Computed properties of WRuCoPd (Pmmm)

This crystal was modelled from WRuCoNi (Pmmm) by replacing Ni by Pd.

Method
Our DFT code relaxed the cell in r2SCAN, with our DFT code's soft PAW datasets, plane waves to 500 eV, Gaussian smearing of 0.1 eV. A copy was also relaxed with the hybrid HSE06 (our DFT code) and PBEsol (our DFT code).

Computing times, on virtual CPUs of a shared Intel Xeon server
Method | k-points | One run
r2SCAN (our DFT code) | 11×11×11 | 1.9 min on 2 CPUs
PBEsol (our DFT code) | 11×11×11 | 3.4 min on 1 CPU
r2SCAN+rVV10 (our DFT code) | 11×11×11 | 90 s on 2 CPUs
MS-B86bl (VASP) | 11×11×11 | not given
HSE06 (our DFT code) | 9×9×9 | 1.8 min on 8 CPUs
PBEsol+DMFT (w2dynamics) | 12×12×12 | not given
One run is the wall time to compute the 4-atom cell from scratch, at fixed geometry with those k-points, plus any analysis of its bands, orbitals and charges, which differs between methods. DMFT's k-points and times are for primitive cells, which can have fewer atoms, and one run covers its bands and all the iterations of its loop.

r2SCAN tends to overstate a metal's moments. HSE06 tends to make a metal's bands too wide and its moments too large, so a GGA is often nearer to measurement. The density of states is a broadened average over interpolated bands, and can be 20% or more from the value at the Fermi level itself. The spins were started parallel, and another order may lie lower.

Structure
The crystal is orthorhombic, Pmmm (No. 47), with a = 3.695 Å, b = 3.747 Å, c = 3.938 Å. Its sites are Co 1d (1/2, 0, 1/2); Pd 1g (0, 1/2, 1/2); Ru 1f (1/2, 1/2, 0); W 1a (0, 0, 0).

Properties
Property | Method and value
Formation energy (eV/atom) | r2SCAN gives 0.089, HSE06 gives 0.002, PBEsol gives 0.022
Spin moment per atom (μB) | r2SCAN gives 0.33, HSE06 gives 0.42, PBEsol gives 0.18
Volume per atom (Å³) | r2SCAN gives 13.63, HSE06 gives 13.77, PBEsol gives 13.29
Bulk modulus (GPa) | PBEsol gives 293
Density of states at E_F (states/eV per atom) | r2SCAN gives 0.56, HSE06 gives 0.43, PBEsol gives 0.62
Shear modulus (GPa) | PBEsol gives 157

It has no band gap in r2SCAN, and the states at the Fermi level are mainly W d and Co d. It has none in HSE06 either. Dynamical mean-field theory (PBEsol+DMFT in w2dynamics; U = 7.3 eV and J = 0.88 eV on Co d; U = 5.1 eV and J = 0.7 eV on Pd d; U = 4.7 eV and J = 0.62 eV on Ru d) describes the paramagnet at 600 K. Such results depend on U and J. The paramagnet is a Fermi liquid. It has a mass enhancement of 1.7 and no large unscreened d moment.

Stability
At 0 K, r2SCAN finds no imaginary vibration at the zone centre, though the machine-learned potential PET-OMat-S finds a vibration that is very soft or unstable. In r2SCAN it is unstable against its elements.